Relaxed structures: Ba3RuCu2O9

One point defect at a time was put into Ba3RuCu2O9: O vacancy (next to 1 Cu and 1 Ru); Cu vacancy; Ba vacancy (site 1 of 2). The perfect cell has 30 atoms. Its lattice was held, and the atoms relaxed.

Ba3RuCu2O9 (P-3m1), spin-polarized, relaxed in r2SCAN+rVV10:
{"group": "P-3m1", "cell": {"a": 5.606, "c": 6.939}, "sites": [["Ba", "1a", 0, 0, 0], ["Ba", "2d", "1/3", "2/3", 0.3262], ["Cu", "2d", "1/3", "2/3", 0.8473], ["O", "3e", 0, 0.5, 0], ["O", "6i", 0.1616, 0.3232, 0.6577], ["Ru", "1b", 0, 0, 0.5]]}

A neutral O vacancy (next to 1 Cu and 1 Ru) in Ba3RuCu2O9 (P-3m1), 30-atom cell, spin-polarized, relaxed in r2SCAN:
29
Lattice="5.63 0 0 -2.815 4.8757 0 0 0 13.9524" pbc="T T T"
O 1.356 2.468 0.019
Cu 2.761 1.656 1.018
Ba 0.001 3.25 2.17
O 4.181 0.837 2.336
O 1.412 0.717 2.502
O 2.9 3.294 2.502
Ru 5.467 0.094 3.368
O 0.064 1.524 4.653
O 1.527 4.058 4.653
Ba 2.81 1.628 4.757
Cu 0.119 3.182 5.953
O -1.362 2.489 6.886
O -0.022 4.811 6.886
O 1.541 2.361 7.039
Ba 5.628 0.001 7.059
Cu 2.88 1.588 8.052
O 4.238 0.804 9.3
Ba 0 3.251 9.268
O 1.346 0.785 9.394
O 2.808 3.318 9.394
Ru 5.62 0.006 10.46
O -0.032 1.594 11.57
O -1.466 4.097 11.594
O 1.418 4.106 11.57
Ba 2.801 1.634 11.653
Cu -0.032 3.269 12.839
O 2.786 0.008 13.945
Ba 5.618 0.007 13.867
O 4.201 2.459 13.945

A neutral O vacancy (next to 1 Cu and 1 Ru) in Ba3RuCu2O9 (P-3m1), 30-atom cell, spin-polarized, relaxed in PBEsol (doubtful):
29
Lattice="5.5923 0 0 -2.7961 4.843 0 0 0 13.8773" pbc="T T T"
O 1.393 2.424 0.038
Cu 2.779 1.624 1.026
Ba 0.008 3.224 2.133
O 4.159 0.828 2.3
O 1.423 0.684 2.541
O 2.915 3.269 2.541
Ru 5.423 0.097 3.351
O 0.075 1.491 4.637
O 1.542 4.033 4.637
Ba 2.79 1.618 4.764
Cu 0.115 3.162 5.907
O -1.369 2.48 6.843
O -0.036 4.789 6.843
Ba 5.585 0.004 7.026
O 1.515 2.354 6.998
Cu 2.855 1.58 8.01
O 4.196 0.806 9.249
Ba -0.01 3.235 9.189
O 1.316 0.796 9.332
O 2.765 3.305 9.332
Ru 5.567 0.015 10.405
O -0.06 1.601 11.489
O -1.498 4.094 11.501
O 1.38 4.094 11.489
Ba 2.776 1.626 11.606
Cu 0 3.229 12.789
Ba -2.793 4.841 13.779
O -1.4 2.446 13.863
O -0.023 4.832 13.863

A neutral O vacancy (next to 1 Cu and 1 Ru) in Ba3RuCu2O9 (P-3m1), 30-atom cell, spin-polarized, relaxed in r2SCAN+rVV10:
29
Lattice="5.6059 0 0 -2.803 4.8549 0 0 0 13.8788" pbc="T T T"
O 1.351 2.457 0.021
Cu 2.75 1.649 1.026
Ba 0.005 3.234 2.169
O 4.166 0.832 2.319
O 1.417 0.717 2.482
O 2.891 3.269 2.482
Ru 5.452 0.089 3.354
O 0.06 1.53 4.629
O 1.508 4.038 4.629
Ba 2.8 1.62 4.73
Cu 0.108 3.174 5.906
O -1.362 2.48 6.85
O -0.026 4.795 6.85
Ba 5.601 0.003 7.016
O 1.525 2.356 7.002
Cu 2.859 1.586 8.016
Ba -0.001 3.237 9.215
O 1.349 0.783 9.338
O 4.22 0.8 9.25
O 2.799 3.295 9.338
Ru 5.596 0.005 10.405
O -0.029 1.592 11.513
O -1.454 4.076 11.536
O 1.41 4.084 11.513
Ba 2.789 1.626 11.596
Cu -0.03 3.254 12.77
Ba 5.596 0.006 13.802
O 2.776 0.008 13.873
O 4.184 2.447 13.873

A neutral Cu vacancy in Ba3RuCu2O9 (P-3m1), 30-atom cell, spin-polarized, relaxed in r2SCAN (doubtful):
29
Lattice="5.63 0 0 -2.815 4.8757 0 0 0 13.9524" pbc="T T T"
Cu 2.815 1.625 1.073
O 1.364 0.788 2.293
O 4.266 0.788 2.293
Ba 0 3.25 2.263
O 2.815 3.3 2.293
Ru 0 0 3.443
O 0 1.508 4.453
O -1.509 4.122 4.453
O 1.509 4.122 4.453
Ba 2.815 1.625 4.794
Ba 0 0 6.953
O 2.815 0.157 7.128
O 1.543 2.359 7.128
O 4.087 2.359 7.128
Cu 2.815 1.625 8.169
Ba 0 3.25 9.214
O 1.373 0.793 9.398
O 4.257 0.793 9.398
O 2.815 3.29 9.398
Ru 0 0 10.497
O 0 1.578 11.568
O -1.448 4.087 11.568
O 1.448 4.087 11.568
Ba 2.815 1.625 11.695
Cu 0 3.25 12.894
Ba 0 0 13.943
O 2.815 0.001 13.939
O 1.408 2.437 13.939
O 4.222 2.437 13.939

A neutral Cu vacancy in Ba3RuCu2O9 (P-3m1), 30-atom cell, spin-polarized, relaxed in PBEsol (doubtful):
29
Lattice="5.5923 0 0 -2.7961 4.843 0 0 0 13.8773" pbc="T T T"
Ba 0 0 0.008
Cu 2.796 1.614 1.063
Ba 0 3.229 2.242
O 1.346 0.777 2.29
O 4.246 0.777 2.29
O 2.796 3.289 2.29
Ru 0 0 3.436
O 0 1.512 4.443
O -1.487 4.087 4.443
O 1.487 4.087 4.443
Ba 2.796 1.614 4.784
Ba 0 0 6.898
O 2.796 0.125 7.069
O 1.506 2.359 7.069
O 4.086 2.359 7.069
Cu 2.796 1.614 8.107
Ba 0 3.229 9.126
O 1.36 0.785 9.354
O 4.232 0.785 9.354
O 2.796 3.273 9.354
Ru 0 0 10.436
O 0 1.562 11.507
O -1.443 4.062 11.507
O 1.443 4.062 11.507
Ba 2.796 1.614 11.657
Cu 0 3.229 12.811
O -1.394 2.424 13.866
O 1.394 2.424 13.866
O 0 4.839 13.866

A neutral Cu vacancy in Ba3RuCu2O9 (P-3m1), 30-atom cell, spin-polarized, relaxed in r2SCAN+rVV10 (doubtful):
29
Lattice="5.6059 0 0 -2.803 4.8549 0 0 0 13.8788" pbc="T T T"
Cu 2.803 1.618 1.069
Ba 0 3.237 2.246
O 1.36 0.785 2.282
O 4.246 0.785 2.282
O 2.803 3.285 2.282
Ru 0 0 3.439
O 0 1.511 4.442
O -1.494 4.099 4.442
O 1.494 4.099 4.442
Ba 2.803 1.618 4.757
Ba 0 0 6.914
O 2.803 0.152 7.082
O 1.533 2.351 7.082
O 4.073 2.351 7.082
Cu 2.803 1.618 8.123
Ba 0 3.237 9.17
O 1.374 0.793 9.342
O 4.232 0.793 9.342
O 2.803 3.268 9.342
Ru 0 0 10.434
O 0 1.576 11.521
O -1.438 4.067 11.521
O 1.438 4.067 11.521
Ba 2.803 1.618 11.634
Cu 0 3.237 12.8
Ba 0 0 13.868
O -1.399 2.429 13.866
O 1.399 2.429 13.866
O 0 4.852 13.866

A neutral Ba vacancy (site 1 of 2) in Ba3RuCu2O9 (P-3m1), 30-atom cell, spin-polarized, relaxed in r2SCAN:
{"group": "P-3m1", "cell": {"a": 5.63, "c": 13.952}, "sites": [["Ba", "1b", 0, 0, 0.5], ["Ba", "2d", "1/3", "2/3", 0.1586], ["Ba", "2d", "1/3", "2/3", 0.6602], ["Cu", "2d", "1/3", "2/3", 0.4223], ["Cu", "2d", "1/3", "2/3", 0.9362], ["O", "3e", 0, 0.5, 0], ["O", "3f", 0, 0.5, 0.5], ["O", "6i", 0.1588, 0.3176, 0.3298], ["O", "6i", 0.1608, 0.3215, 0.8229], ["Ru", "2c", 0, 0, 0.2446]]}

A neutral Ba vacancy (site 1 of 2) in Ba3RuCu2O9 (P-3m1), 30-atom cell, spin-polarized, relaxed in PBEsol (doubtful):
{"group": "P-3m1", "cell": {"a": 5.592, "c": 13.877}, "sites": [["Ba", "1b", 0, 0, 0.5], ["Ba", "2d", "1/3", "2/3", 0.1571], ["Ba", "2d", "1/3", "2/3", 0.6595], ["Cu", "2d", "1/3", "2/3", 0.4215], ["Cu", "2d", "1/3", "2/3", 0.9341], ["O", "3e", 0, 0.5, 0], ["O", "3f", 0, 0.5, 0.5], ["O", "6i", 0.1591, 0.3183, 0.3298], ["O", "6i", 0.1622, 0.3244, 0.8232], ["Ru", "2c", 0, 0, 0.2448]]}

A neutral Ba vacancy (site 1 of 2) in Ba3RuCu2O9 (P-3m1), 30-atom cell, spin-polarized, relaxed in r2SCAN+rVV10:
{"group": "P-3m1", "cell": {"a": 5.606, "c": 13.879}, "sites": [["Ba", "1b", 0, 0, 0.5], ["Ba", "2d", "1/3", "2/3", 0.1582], ["Ba", "2d", "1/3", "2/3", 0.6606], ["Cu", "2d", "1/3", "2/3", 0.4216], ["Cu", "2d", "1/3", "2/3", 0.9343], ["O", "3e", 0, 0.5, 0], ["O", "3f", 0, 0.5, 0.5], ["O", "6i", 0.1593, 0.3186, 0.3294], ["O", "6i", 0.1618, 0.3235, 0.8241], ["Ru", "2c", 0, 0, 0.2437]]}
